Relaxed structures: BaPd5

In BaPd5, one Pd atom in 30 (6-fold site) was replaced by Ag or Cd. All runs used one cell of 36 atoms, in which the atoms and the lattice relaxed.

BaPd5 (P6/mmm), relaxed in HSE12:
{"group": "P6/mmm", "cell": {"a": 5.583, "c": 4.339}, "sites": [["Ba", "1a", 0, 0, 0], ["Pd", "2c", "1/3", "2/3", 0], ["Pd", "3g", 0, 0.5, 0.5]]}

Ag substituting for Pd (6-fold site) in BaPd5 (P6/mmm), 1 in 30, relaxed in r2SCAN:
{"group": "P-62m", "cell": {"a": 9.61, "c": 8.738}, "sites": [["Ag", "1a", 0, 0, 0], ["Ba", "3f", 0, 0.662, 0], ["Ba", "3g", 0, 0.668, 0.5], ["Pd", "1b", 0, 0, 0.5], ["Pd", "2c", "1/3", "2/3", 0], ["Pd", "2d", "1/3", "2/3", 0.5], ["Pd", "3f", 0, 0.3302, 0], ["Pd", "3g", 0, 0.3392, 0.5], ["Pd", "6i", 0, 0.1671, 0.2537], ["Pd", "12l", 0.1667, 0.5001, 0.2493]]}

Ag substituting for Pd (6-fold site) in BaPd5 (P6/mmm), 1 in 30, relaxed in PBEsol:
{"group": "P-62m", "cell": {"a": 9.482, "c": 8.684}, "sites": [["Ag", "1a", 0, 0, 0], ["Ba", "3f", 0, 0.6626, 0], ["Ba", "3g", 0, 0.6679, 0.5], ["Pd", "1b", 0, 0, 0.5], ["Pd", "2c", "1/3", "2/3", 0], ["Pd", "2d", "1/3", "2/3", 0.5], ["Pd", "3f", 0, 0.3311, 0], ["Pd", "3g", 0, 0.3382, 0.5], ["Pd", "6i", 0, 0.1672, 0.2534], ["Pd", "12l", 0.1666, 0.5003, 0.2494]]}

Ag substituting for Pd (6-fold site) in BaPd5 (P6/mmm), 1 in 30, relaxed in HSE06:
{"group": "P-62m", "cell": {"a": 9.648, "c": 8.744}, "sites": [["Ag", "1a", 0, 0, 0], ["Ba", "3f", 0, 0.6594, 0], ["Ba", "3g", 0, 0.6675, 0.5], ["Pd", "1b", 0, 0, 0.5], ["Pd", "2c", "1/3", "2/3", 0], ["Pd", "2d", "1/3", "2/3", 0.5], ["Pd", "3f", 0, 0.327, 0], ["Pd", "3g", 0, 0.3407, 0.5], ["Pd", "6i", 0, 0.1666, 0.2549], ["Pd", "12l", 0.1669, 0.4996, 0.2489]]}

Cd substituting for Pd (6-fold site) in BaPd5 (P6/mmm), 1 in 30, relaxed in r2SCAN:
{"group": "P-62m", "cell": {"a": 9.638, "c": 8.722}, "sites": [["Ba", "3f", 0, 0.655, 0], ["Ba", "3g", 0, 0.668, 0.5], ["Cd", "1a", 0, 0, 0], ["Pd", "1b", 0, 0, 0.5], ["Pd", "2c", "1/3", "2/3", 0], ["Pd", "2d", "1/3", "2/3", 0.5], ["Pd", "3f", 0, 0.3264, 0], ["Pd", "3g", 0, 0.3416, 0.5], ["Pd", "6i", 0, 0.1668, 0.2542], ["Pd", "12l", 0.1671, 0.4993, 0.2489]]}

Cd substituting for Pd (6-fold site) in BaPd5 (P6/mmm), 1 in 30, relaxed in PBEsol:
{"group": "P-62m", "cell": {"a": 9.504, "c": 8.681}, "sites": [["Ba", "3f", 0, 0.656, 0], ["Ba", "3g", 0, 0.6682, 0.5], ["Cd", "1a", 0, 0, 0], ["Pd", "1b", 0, 0, 0.5], ["Pd", "2c", "1/3", "2/3", 0], ["Pd", "2d", "1/3", "2/3", 0.5], ["Pd", "3f", 0, 0.3277, 0], ["Pd", "3g", 0, 0.341, 0.5], ["Pd", "6i", 0, 0.1671, 0.2543], ["Pd", "12l", 0.1669, 0.4997, 0.249]]}

Cd substituting for Pd (6-fold site) in BaPd5 (P6/mmm), 1 in 30, relaxed in HSE06:
{"group": "P-62m", "cell": {"a": 9.678, "c": 8.725}, "sites": [["Ba", "3f", 0, 0.6521, 0], ["Ba", "3g", 0, 0.6673, 0.5], ["Cd", "1a", 0, 0, 0], ["Pd", "1b", 0, 0, 0.5], ["Pd", "2c", "1/3", "2/3", 0], ["Pd", "2d", "1/3", "2/3", 0.5], ["Pd", "3f", 0, 0.3235, 0], ["Pd", "3g", 0, 0.3424, 0.5], ["Pd", "6i", 0, 0.166, 0.2549], ["Pd", "12l", 0.1673, 0.4985, 0.2486]]}

Cd substituting for Pd (6-fold site) in BaPd5 (P6/mmm), 1 in 30, relaxed in HSE12:
{"group": "P-62m", "cell": {"a": 9.689, "c": 8.713}, "sites": [["Ba", "3f", 0, 0.6511, 0], ["Ba", "3g", 0, 0.6668, 0.5], ["Cd", "1a", 0, 0, 0], ["Pd", "1b", 0, 0, 0.5], ["Pd", "2c", "1/3", "2/3", 0], ["Pd", "2d", "1/3", "2/3", 0.5], ["Pd", "3f", 0, 0.3224, 0], ["Pd", "3g", 0, 0.3419, 0.5], ["Pd", "6i", 0, 0.1657, 0.255], ["Pd", "12l", 0.1674, 0.4982, 0.2485]]}
